Computed properties of BaZnOTe (P3m1)

The starting structure is a calculated one from the Alexandria database (agm005180347).

Our DFT code relaxed the cell in r2SCAN, with our DFT code's soft PAW datasets, plane waves to 500 eV, Gaussian smearing of 0.02 eV. A copy was also relaxed with the hybrid HSE06 (VASP) and PBEsol (our DFT code).

Computing times, on virtual CPUs of a shared AMD EPYC server
Method | k-points | One run
r2SCAN (our DFT code) | 7×7×4 | 38 s on 1 CPU
r2SCAN (VASP) | 7×7×4 | not given
PBEsol (our DFT code) | 7×7×4 | 14 s on 1 CPU
r2SCAN+rVV10 (VASP) | 7×7×4 | not given
mTASK (VASP) | 7×7×4 | not given
HSE06 (VASP) | 4×4×3 | not given
HISS+SOC (our DFT code) | 4×4×3 | 2.2 min on 2 CPUs
One run is the wall time to compute the 4-atom cell from scratch, at fixed geometry with those k-points, plus any analysis of its bands, orbitals and charges, which differs between methods. Semilocal runs correct the energies, forces and stresses of HSE06 (VASP) and HISS+SOC (our DFT code) for a coarse k-mesh, and a single run's time leaves them out.

Spin-orbit coupling is left out of the properties listed below, though the crystal holds Te. For the thermal conductivity, force constants were fitted to randomly displaced supercells, with k-meshes of their own, for the phonons' Boltzmann equation with three-phonon, four-phonon and isotope scattering. The crystal is perfect, ordered and at its 0 K volume, and conduction and scattering by electrons are left out. With r2SCAN or PBEsol, half of about 90 measured crystals came within a fifth and nine in ten within a factor of 2, not counting the softest and most anharmonic, for which no value is given. A random alloy can conduct several times less than an ordered one, and tens of times less if its masses differ widely. A learned potential lacks long-range dipole forces, and is typically 10 to 25% from DFT. The HSE06 k-mesh is coarse, which can put its gap about 0.05 eV off.

{"space_group": "P3m1 (No. 156)", "abc_angstrom": [4.334, 4.334, 6.319], "angles": [90, 90, 120], "sites": [["O", "1b", 0.3333, 0.6667, 0.1053], ["Zn", "1b", 0.3333, 0.6667, 0.4049], ["Te", "1c", 0.6667, 0.3333, 0.562], ["Ba", "1a", 0, 0, 0.0041]]}

Method | Band gap (eV) | Formation energy (eV/atom) | Volume per atom (Å³) | Mean lattice thermal conductivity at 300 K (W/(m K))
r2SCAN | 2.45 | −1.826 | 25.69 | 3.51
HSE06 | 2.84 | −1.766 | 25.85 | n/a
PBEsol | 1.90 | −1.642 | 24.85 | 3.06

In r2SCAN the gap is direct; the valence edge is mainly Te p; the conduction edge is mainly Zn s and Te s.

At 0 K, r2SCAN finds no imaginary vibration at the zone centre.